Relaxed structures: CuI

Sheets with different numbers of (0001) layers were taken from layered CuI, stacked as in the bulk. Each sheet stands free in vacuum, and its atoms and in-plane lattice relaxed.

A sheet of CuI (P3m1), 1 layer, relaxed in PBE+D3(BJ) (GPAW):
4
Lattice="4.0966 0 0 -2.0483 3.5477 0 0 0 16.8381" pbc="T T F"
I 0 0 6.476
Cu 0 2.365 7.754
Cu 0 0 9.082
I 0 2.365 10.36

A sheet of CuI (P3m1), 2 layers, relaxed in PBE+D3(BJ) (GPAW):
8
Lattice="4.0919 0 0 -2.0459 3.5436 0 0 0 23.9282" pbc="T T F"
I 0 0 6.443
Cu 0 2.362 7.723
Cu 0 0 9.056
I 0 2.362 10.324
I 0 0 13.602
Cu 0 2.362 14.87
Cu 0 0 16.202
I 0 2.362 17.482

A sheet of CuI (P3m1), 3 layers, relaxed in PBE+D3(BJ) (GPAW):
12
Lattice="4.0915 0 0 -2.0458 3.5433 0 0 0 30.9971" pbc="T T F"
I 0 0 6.418
Cu 0 2.362 7.698
Cu 0 0 9.03
I 0 2.362 10.298
I 0 0 13.574
Cu 0 2.362 14.84
Cu 0 0 16.18
I 0 2.362 17.447
I 0 0 20.696
Cu 2.046 1.181 21.958
Cu 0 0 23.296
I 2.046 1.181 24.574
